Relaxed structures: NiAgCu5

One point defect at a time was put into NiAgCu5: Cu vacancy (site 4 of 5); Ag vacancy; Cu-on-Ag antisite. The perfect cell has 35 atoms. Its lattice was held, and the atoms relaxed.

NiAgCu5 (I4mm), relaxed in r2SCAN:
{"group": "I4mm", "cell": {"a": 2.646, "c": 24.274}, "sites": [["Ag", "2a", 0, 0, 0.1414], ["Cu", "2a", 0, 0, 0.2924], ["Cu", "2a", 0, 0, 0.4286], ["Cu", "2a", 0, 0, 0.5592], ["Cu", "2a", 0, 0, 0.7239], ["Cu", "2a", 0, 0, 0.8607], ["Ni", "2a", 0, 0, 0.9938]]}

A neutral Cu vacancy (site 4 of 5) in NiAgCu5 (I4mm), 35-atom cell, relaxed in r2SCAN:
{"group": "I4", "cell": {"a": 5.916, "c": 24.274}, "sites": [["Ag", "2a", 0, 0, 0.0591], ["Ag", "8c", 0.099, 0.7013, 0.5566], ["Cu", "2a", 0, 0, 0.3396], ["Cu", "2a", 0, 0, 0.6395], ["Cu", "2a", 0, 0, 0.7722], ["Cu", "2a", 0, 0, 0.9076], ["Cu", "8c", 0.0932, 0.7009, 0.9759], ["Cu", "8c", 0.0976, 0.7058, 0.4093], ["Cu", "8c", 0.1003, 0.6995, 0.2715], ["Cu", "8c", 0.1007, 0.6988, 0.8403], ["Cu", "8c", 0.101, 0.6991, 0.1402], ["Ni", "2a", 0, 0, 0.2058], ["Ni", "8c", 0.0999, 0.7007, 0.706]]}

A neutral Cu vacancy (site 4 of 5) in NiAgCu5 (I4mm), 35-atom cell, relaxed in PBEsol:
{"group": "I4", "cell": {"a": 5.871, "c": 24.297}, "sites": [["Ag", "2a", 0, 0, 0.6589], ["Ag", "8c", 0.099, 0.7013, 0.1565], ["Cu", "2a", 0, 0, 0.2385], ["Cu", "2a", 0, 0, 0.3721], ["Cu", "2a", 0, 0, 0.5083], ["Cu", "2a", 0, 0, 0.94], ["Cu", "8c", 0.0944, 0.7007, 0.5768], ["Cu", "8c", 0.0976, 0.7055, 0.0099], ["Cu", "8c", 0.1003, 0.6995, 0.8715], ["Cu", "8c", 0.1006, 0.6989, 0.4406], ["Cu", "8c", 0.101, 0.6991, 0.7392], ["Ni", "2a", 0, 0, 0.8053], ["Ni", "8c", 0.0999, 0.7006, 0.3054]]}

A neutral Ag vacancy in NiAgCu5 (I4mm), 35-atom cell, relaxed in r2SCAN:
{"group": "I4", "cell": {"a": 5.916, "c": 24.274}, "sites": [["Ag", "8c", 0.1365, 0.6901, 0.7586], ["Cu", "2a", 0, 0, 0.1083], ["Cu", "2a", 0, 0, 0.5387], ["Cu", "2a", 0, 0, 0.6795], ["Cu", "2a", 0, 0, 0.8375], ["Cu", "2a", 0, 0, 0.9721], ["Cu", "8c", 0.0969, 0.6987, 0.3409], ["Cu", "8c", 0.0973, 0.6979, 0.176], ["Cu", "8c", 0.0995, 0.6989, 0.4709], ["Cu", "8c", 0.0996, 0.6989, 0.0396], ["Cu", "8c", 0.1008, 0.7036, 0.6082], ["Ni", "2a", 0, 0, 0.4057], ["Ni", "8c", 0.1005, 0.7041, 0.9056]]}

A neutral Ag vacancy in NiAgCu5 (I4mm), 35-atom cell, relaxed in PBEsol:
{"group": "I4", "cell": {"a": 5.871, "c": 24.297}, "sites": [["Ag", "8c", 0.1351, 0.6904, 0.9585], ["Cu", "2a", 0, 0, 0.0366], ["Cu", "2a", 0, 0, 0.172], ["Cu", "2a", 0, 0, 0.3087], ["Cu", "2a", 0, 0, 0.739], ["Cu", "2a", 0, 0, 0.8803], ["Cu", "8c", 0.097, 0.6989, 0.5399], ["Cu", "8c", 0.0972, 0.6983, 0.3769], ["Cu", "8c", 0.0996, 0.699, 0.2399], ["Cu", "8c", 0.0996, 0.699, 0.6709], ["Cu", "8c", 0.1007, 0.7034, 0.8087], ["Ni", "2a", 0, 0, 0.6052], ["Ni", "8c", 0.1004, 0.7038, 0.1051]]}

A neutral Cu-on-Ag antisite in NiAgCu5 (I4mm), 35-atom cell, relaxed in r2SCAN:
{"group": "I4", "cell": {"a": 5.916, "c": 24.274}, "sites": [["Ag", "8c", 0.1132, 0.6974, 0.7586], ["Cu", "2a", 0, 0, 0.1078], ["Cu", "2a", 0, 0, 0.2588], ["Cu", "2a", 0, 0, 0.5395], ["Cu", "2a", 0, 0, 0.6775], ["Cu", "2a", 0, 0, 0.8395], ["Cu", "2a", 0, 0, 0.971], ["Cu", "8c", 0.0977, 0.7042, 0.1776], ["Cu", "8c", 0.0979, 0.7039, 0.3394], ["Cu", "8c", 0.0993, 0.6999, 0.6087], ["Cu", "8c", 0.1003, 0.6996, 0.0396], ["Cu", "8c", 0.1004, 0.6996, 0.471], ["Ni", "2a", 0, 0, 0.4059], ["Ni", "8c", 0.0993, 0.6999, 0.9051]]}

A neutral Cu-on-Ag antisite in NiAgCu5 (I4mm), 35-atom cell, relaxed in PBEsol:
{"group": "I4", "cell": {"a": 5.871, "c": 24.297}, "sites": [["Ag", "8c", 0.1127, 0.6975, 0.9585], ["Cu", "2a", 0, 0, 0.0386], ["Cu", "2a", 0, 0, 0.171], ["Cu", "2a", 0, 0, 0.3084], ["Cu", "2a", 0, 0, 0.4587], ["Cu", "2a", 0, 0, 0.7398], ["Cu", "2a", 0, 0, 0.8782], ["Cu", "8c", 0.0978, 0.7037, 0.3783], ["Cu", "8c", 0.098, 0.7035, 0.5385], ["Cu", "8c", 0.0994, 0.7, 0.8092], ["Cu", "8c", 0.1003, 0.6996, 0.2398], ["Cu", "8c", 0.1004, 0.6996, 0.671], ["Ni", "2a", 0, 0, 0.6054], ["Ni", "8c", 0.0994, 0.7, 0.1047]]}
